Relaxed structures: TiW2NbO8

The outermost plane of O on both faces of a (010) film of TiW2NbO8 was replaced by S or Se. The film has 36 atoms in its cell. They relaxed, at the in-plane lattice that an earlier step gave it.

A (010) film of TiW2NbO8, about 10 Å thick (on the ordered crystal's own axes), relaxed in PBEsol:
36
Lattice="6.7355 0 0 0 5.7177 0 0 0 22.9204" pbc="T T F"
O 3.368 2.859 6.471
O 3.368 0 6.773
O 1.374 1.427 7.898
O 5.361 1.427 7.898
W 3.368 1.56 7.918
W 3.368 4.157 7.918
O 1.374 4.29 7.898
O 5.361 4.29 7.898
Ti 0 2.859 8.084
Nb 0 0 8.256
O 3.368 0 9.348
O 3.368 2.859 9.465
O 0 2.859 9.916
O 0 0 10.141
Nb 3.368 0 11.46
O 1.963 1.426 11.46
O 4.772 1.426 11.46
W 0 1.621 11.46
Ti 3.368 2.859 11.46
W 0 4.097 11.46
O 1.963 4.291 11.46
O 4.772 4.291 11.46
O 0 0 12.779
O 0 2.859 13.004
O 3.368 2.859 13.455
O 3.368 0 13.572
Nb 0 0 14.664
Ti 0 2.859 14.836
O 1.374 1.427 15.023
O 5.361 1.427 15.023
W 3.368 1.56 15.002
W 3.368 4.157 15.002
O 1.374 4.29 15.023
O 5.361 4.29 15.023
O 3.368 0 16.148
O 3.368 2.859 16.449

A (010) film of TiW2NbO8, about 10 Å thick (on the ordered crystal's own axes), relaxed in r2SCAN:
36
Lattice="6.7355 0 0 0 5.7177 0 0 0 22.9204" pbc="T T F"
O 3.368 2.859 6.44
O 3.368 0 6.733
O 1.376 1.428 7.875
O 5.36 1.428 7.875
W 3.368 1.566 7.896
W 3.368 4.152 7.896
O 1.376 4.29 7.875
O 5.36 4.29 7.875
Ti 0 2.859 8.066
Nb 0 0 8.257
O 3.368 0 9.343
O 3.368 2.859 9.455
O 0 2.859 9.9
O 0 0 10.137
Nb 3.368 0 11.46
O 1.965 1.431 11.46
O 4.771 1.431 11.46
W 0 1.634 11.46
Ti 3.368 2.859 11.46
W 0 4.084 11.46
O 1.965 4.287 11.46
O 4.771 4.287 11.46
O 0 0 12.783
O 0 2.859 13.02
O 3.368 2.859 13.465
O 3.368 0 13.578
Nb 0 0 14.663
Ti 0 2.859 14.855
O 1.376 1.428 15.045
O 5.36 1.428 15.045
W 3.368 1.566 15.024
W 3.368 4.152 15.024
O 1.376 4.29 15.045
O 5.36 4.29 15.045
O 3.368 0 16.187
O 3.368 2.859 16.48

A (010) film of TiW2NbO8, about 10 Å thick (on the ordered crystal's own axes), with S for the outermost O, relaxed in PBEsol:
36
Lattice="6.7355 0 0 0 5.7177 0 0 0 22.9765" pbc="T T F"
S 3.368 2.859 6.034
O 3.368 0 6.765
O 1.365 1.417 7.946
O 5.371 1.417 7.946
W 3.368 1.542 7.925
W 3.368 4.175 7.925
O 1.365 4.301 7.946
O 5.371 4.301 7.946
Ti 0 2.859 8.117
Nb 0 0 8.304
O 3.368 0 9.403
O 3.368 2.859 9.468
O 0 2.859 9.946
O 0 0 10.185
Nb 3.368 0 11.488
O 1.963 1.433 11.488
O 4.772 1.433 11.488
W 0 1.623 11.488
Ti 3.368 2.859 11.488
W 0 4.095 11.488
O 1.963 4.284 11.488
O 4.772 4.284 11.488
O 0 0 12.792
O 0 2.859 13.03
O 3.368 2.859 13.509
O 3.368 0 13.574
Nb 0 0 14.673
Ti 0 2.859 14.86
O 1.365 1.417 15.031
O 5.371 1.417 15.031
O 1.365 4.301 15.031
O 5.371 4.301 15.031
W 3.368 1.542 15.052
W 3.368 4.175 15.052
O 3.368 0 16.212
S 3.368 2.859 16.942

A (010) film of TiW2NbO8, about 10 Å thick (on the ordered crystal's own axes), with S for the outermost O, relaxed in r2SCAN:
36
Lattice="6.7355 0 0 0 5.7177 0 0 0 22.9765" pbc="T T F"
S 3.368 2.859 5.999
O 3.368 0 6.751
O 1.363 1.416 7.922
O 5.372 1.416 7.922
W 3.368 1.55 7.901
W 3.368 4.167 7.901
O 1.363 4.302 7.922
O 5.372 4.302 7.922
Ti 0 2.859 8.099
Nb 0 0 8.305
O 3.368 0 9.391
O 3.368 2.859 9.456
O 0 2.859 9.931
O 0 0 10.181
Nb 3.368 0 11.488
O 1.965 1.437 11.488
O 4.77 1.437 11.488
W 0 1.635 11.488
Ti 3.368 2.859 11.488
W 0 4.082 11.488
O 1.965 4.281 11.488
O 4.77 4.281 11.488
O 0 0 12.796
O 0 2.859 13.045
O 3.368 2.859 13.52
O 3.368 0 13.585
Nb 0 0 14.672
Ti 0 2.859 14.877
O 1.363 1.416 15.055
O 5.372 1.416 15.055
W 3.368 1.55 15.075
W 3.368 4.167 15.075
O 1.363 4.302 15.055
O 5.372 4.302 15.055
O 3.368 0 16.225
S 3.368 2.859 16.977

A (010) film of TiW2NbO8, about 10 Å thick (on the ordered crystal's own axes), with Se for the outermost O, relaxed in PBEsol:
36
Lattice="6.7355 0 0 0 5.7177 0 0 0 22.9765" pbc="T T F"
Se 3.368 2.859 5.87
O 3.368 0 6.765
O 1.363 1.415 7.946
O 5.372 1.415 7.946
W 3.368 1.542 7.921
W 3.368 4.176 7.921
O 1.363 4.303 7.946
O 5.372 4.303 7.946
Ti 0 2.859 8.116
Nb 0 0 8.307
O 3.368 0 9.404
O 3.368 2.859 9.464
O 0 2.859 9.946
O 0 0 10.188
Nb 3.368 0 11.488
O 1.963 1.434 11.488
O 4.772 1.434 11.488
W 0 1.623 11.488
Ti 3.368 2.859 11.488
W 0 4.095 11.488
O 1.963 4.284 11.488
O 4.772 4.284 11.488
O 0 0 12.789
O 0 2.859 13.031
O 3.368 2.859 13.512
O 3.368 0 13.573
Nb 0 0 14.669
Ti 0 2.859 14.86
O 1.363 1.415 15.03
O 5.372 1.415 15.03
O 1.363 4.303 15.03
O 5.372 4.303 15.03
W 3.368 1.542 15.056
W 3.368 4.176 15.056
O 3.368 0 16.212
Se 3.368 2.859 17.106

A (010) film of TiW2NbO8, about 10 Å thick (on the ordered crystal's own axes), with Se for the outermost O, relaxed in r2SCAN:
36
Lattice="6.7355 0 0 0 5.7177 0 0 0 22.9765" pbc="T T F"
Se 3.368 2.859 5.833
O 3.368 0 6.754
O 1.36 1.413 7.922
O 5.375 1.413 7.922
W 3.368 1.551 7.897
W 3.368 4.167 7.897
O 1.36 4.304 7.922
O 5.375 4.304 7.922
Ti 0 2.859 8.098
Nb 0 0 8.309
O 3.368 0 9.395
O 3.368 2.859 9.455
O 0 2.859 9.93
O 0 0 10.184
Nb 3.368 0 11.488
O 1.965 1.438 11.488
O 4.77 1.438 11.488
W 0 1.636 11.488
Ti 3.368 2.859 11.488
W 0 4.082 11.488
O 1.965 4.28 11.488
O 4.77 4.28 11.488
O 0 0 12.792
O 0 2.859 13.046
O 3.368 2.859 13.521
O 3.368 0 13.582
Nb 0 0 14.668
Ti 0 2.859 14.878
O 1.36 1.413 15.054
O 5.375 1.413 15.054
W 3.368 1.551 15.079
W 3.368 4.167 15.079
O 1.36 4.304 15.054
O 5.375 4.304 15.054
O 3.368 0 16.222
Se 3.368 2.859 17.144
